Relaxed structures: Co4RuNi

In Co4RuNi, every Ru atom was replaced by Rh, In or Pt. Each began in the structure of Co4RuNi, and the atoms and the lattice relaxed within its symmetry.

Co4RuNi (P-6m2), spin-polarized, relaxed in PBEsol (VASP):
{"group": "P-6m2", "cell": {"a": 2.524, "c": 11.923}, "sites": [["Co", "2g", 0, 0, 0.174], ["Co", "2h", "1/3", "2/3", 0.3349], ["Ni", "1b", 0, 0, 0.5], ["Ru", "1c", "1/3", "2/3", 0]]}

Co4RuNi (P-6m2), spin-polarized, relaxed in LDA (our DFT code):
{"group": "P-6m2", "cell": {"a": 2.501, "c": 11.783}, "sites": [["Co", "2g", 0, 0, 0.1742], ["Co", "2h", "1/3", "2/3", 0.3353], ["Ni", "1b", 0, 0, 0.5], ["Ru", "1c", "1/3", "2/3", 0]]}

Co4RuNi (P-6m2), spin-polarized, relaxed in r2SCAN+rVV10 (our DFT code):
{"group": "P-6m2", "cell": {"a": 2.533, "c": 12.091}, "sites": [["Co", "2g", 0, 0, 0.1764], ["Co", "2h", "1/3", "2/3", 0.3354], ["Ni", "1b", 0, 0, 0.5], ["Ru", "1c", "1/3", "2/3", 0]]}

Co4RhNi (P-6m2), spin-polarized, relaxed in LDA (our DFT code):
{"group": "P-6m2", "cell": {"a": 2.501, "c": 11.888}, "sites": [["Co", "2g", 0, 0, 0.1771], ["Co", "2h", "1/3", "2/3", 0.336], ["Ni", "1b", 0, 0, 0.5], ["Rh", "1c", "1/3", "2/3", 0]]}

Co4RhNi (P-6m2), spin-polarized, relaxed in r2SCAN+rVV10 (our DFT code):
{"group": "P-6m2", "cell": {"a": 2.537, "c": 12.097}, "sites": [["Co", "2g", 0, 0, 0.177], ["Co", "2h", "1/3", "2/3", 0.3355], ["Ni", "1b", 0, 0, 0.5], ["Rh", "1c", "1/3", "2/3", 0]]}

Co4RhNi (P-6m2), spin-polarized, relaxed in HSEsol (our DFT code):
{"group": "P-6m2", "cell": {"a": 2.618, "c": 11.984}, "sites": [["Co", "2g", 0, 0, 0.1765], ["Co", "2h", "1/3", "2/3", 0.3349], ["Ni", "1b", 0, 0, 0.5], ["Rh", "1c", "1/3", "2/3", 0]]}

Co4RhNi (P-6m2), spin-polarized, relaxed in HSE06 (our DFT code):
{"group": "P-6m2", "cell": {"a": 2.67, "c": 12.123}, "sites": [["Co", "2g", 0, 0, 0.1749], ["Co", "2h", "1/3", "2/3", 0.3347], ["Ni", "1b", 0, 0, 0.5], ["Rh", "1c", "1/3", "2/3", 0]]}

Co4InNi (P-6m2), spin-polarized, unstable to distortion according to a learned potential, relaxed in LDA (our DFT code):
{"group": "P-6m2", "cell": {"a": 2.617, "c": 11.9}, "sites": [["Co", "2g", 0, 0, 0.1888], ["Co", "2h", "1/3", "2/3", 0.3417], ["In", "1c", "1/3", "2/3", 0], ["Ni", "1b", 0, 0, 0.5]]}

Co4InNi (P-6m2), spin-polarized, unstable to distortion according to a learned potential, relaxed in r2SCAN+rVV10 (our DFT code):
{"group": "P-6m2", "cell": {"a": 2.657, "c": 12.226}, "sites": [["Co", "2g", 0, 0, 0.1899], ["Co", "2h", "1/3", "2/3", 0.3414], ["In", "1c", "1/3", "2/3", 0], ["Ni", "1b", 0, 0, 0.5]]}

Co4InNi (P-6m2), spin-polarized, unstable to distortion according to a learned potential, relaxed in HSEsol (our DFT code) (doubtful):
{"group": "P-6m2", "cell": {"a": 2.765, "c": 12.091}, "sites": [["Co", "2g", 0, 0, 0.1912], ["Co", "2h", "1/3", "2/3", 0.3422], ["In", "1c", "1/3", "2/3", 0], ["Ni", "1b", 0, 0, 0.5]]}

Co4InNi (P-6m2), spin-polarized, unstable to distortion according to a learned potential, relaxed in HSE06 (our DFT code) (doubtful):
{"group": "P-6m2", "cell": {"a": 2.813, "c": 12.316}, "sites": [["Co", "2g", 0, 0, 0.1923], ["Co", "2h", "1/3", "2/3", 0.3422], ["In", "1c", "1/3", "2/3", 0], ["Ni", "1b", 0, 0, 0.5]]}

Co4PtNi (P-6m2), spin-polarized, relaxed in LDA (our DFT code):
{"group": "P-6m2", "cell": {"a": 2.538, "c": 11.951}, "sites": [["Co", "2g", 0, 0, 0.1825], ["Co", "2h", "1/3", "2/3", 0.3384], ["Ni", "1b", 0, 0, 0.5], ["Pt", "1c", "1/3", "2/3", 0]]}

Co4PtNi (P-6m2), spin-polarized, relaxed in r2SCAN+rVV10 (our DFT code):
{"group": "P-6m2", "cell": {"a": 2.568, "c": 12.192}, "sites": [["Co", "2g", 0, 0, 0.1815], ["Co", "2h", "1/3", "2/3", 0.3374], ["Ni", "1b", 0, 0, 0.5], ["Pt", "1c", "1/3", "2/3", 0]]}
